Relaxed structures: HfWN2

In HfWN2, one N atom in 18 was replaced by C, O or Cl. All runs used one cell of 36 atoms, in which the atoms and the lattice relaxed.

C substituting for N in HfWN2 (P-6m2), 1 in 18, relaxed in PBEsol (VASP):
{"group": "R3m", "cell": {"a": 8.844, "c": 16.95}, "sites": [["C", "3a", 0, 0, 0.9098], ["Hf", "9b", 0.2219, 0.111, 0.3332], ["Hf", "9b", 0.2221, 0.4442, 0.3336], ["Hf", "9b", 0.2222, 0.4444, 0.6662], ["N", "3a", 0, 0, 0.0898], ["N", "3a", 0, 0, 0.2425], ["N", "3a", 0, 0, 0.4237], ["N", "3a", 0, 0, 0.5768], ["N", "3a", 0, 0, 0.7561], ["N", "18c", 0.0002, 0.335, 0.9099], ["N", "18c", 0.0003, 0.3323, 0.4236], ["W", "9b", 0.1105, 0.221, 0.8342], ["W", "9b", 0.1109, 0.2218, 0.5002], ["W", "9b", 0.1109, 0.2219, 0.166]]}

O substituting for N in HfWN2 (P-6m2), 1 in 18, relaxed in PBEsol (VASP):
{"group": "R3m", "cell": {"a": 8.868, "c": 16.886}, "sites": [["Hf", "9b", 0.2209, 0.4417, 0.6688], ["Hf", "9b", 0.2214, 0.1107, 0.6666], ["Hf", "9b", 0.2222, 0.4444, 0.9991], ["N", "3a", 0, 0, 0.0906], ["N", "3a", 0, 0, 0.2443], ["N", "3a", 0, 0, 0.423], ["N", "3a", 0, 0, 0.5764], ["N", "3a", 0, 0, 0.7597], ["N", "18c", 0.0029, 0.3354, 0.5768], ["N", "18c", 0.0055, 0.3369, 0.0888], ["O", "3a", 0, 0, 0.9201], ["W", "9b", 0.1011, 0.5506, 0.4956], ["W", "9b", 0.1095, 0.5547, 0.8344], ["W", "9b", 0.1111, 0.2221, 0.4996]]}

Cl substituting for N in HfWN2 (P-6m2), 1 in 18, relaxed in PBEsol (VASP):
{"group": "R3m", "cell": {"a": 9.016, "c": 16.778}, "sites": [["Cl", "3a", 0, 0, 0.9178], ["Hf", "9b", 0.215, 0.43, 0.6768], ["Hf", "9b", 0.2203, 0.1101, 0.6671], ["Hf", "9b", 0.2212, 0.1106, 0.3302], ["N", "3a", 0, 0, 0.09], ["N", "3a", 0, 0, 0.2465], ["N", "3a", 0, 0, 0.4232], ["N", "3a", 0, 0, 0.5791], ["N", "3a", 0, 0, 0.757], ["N", "18c", 0.005, 0.3348, 0.5785], ["N", "18c", 0.0196, 0.351, 0.0875], ["W", "9b", 0.0797, 0.5398, 0.4862], ["W", "9b", 0.107, 0.5535, 0.8344], ["W", "9b", 0.1091, 0.2182, 0.502]]}
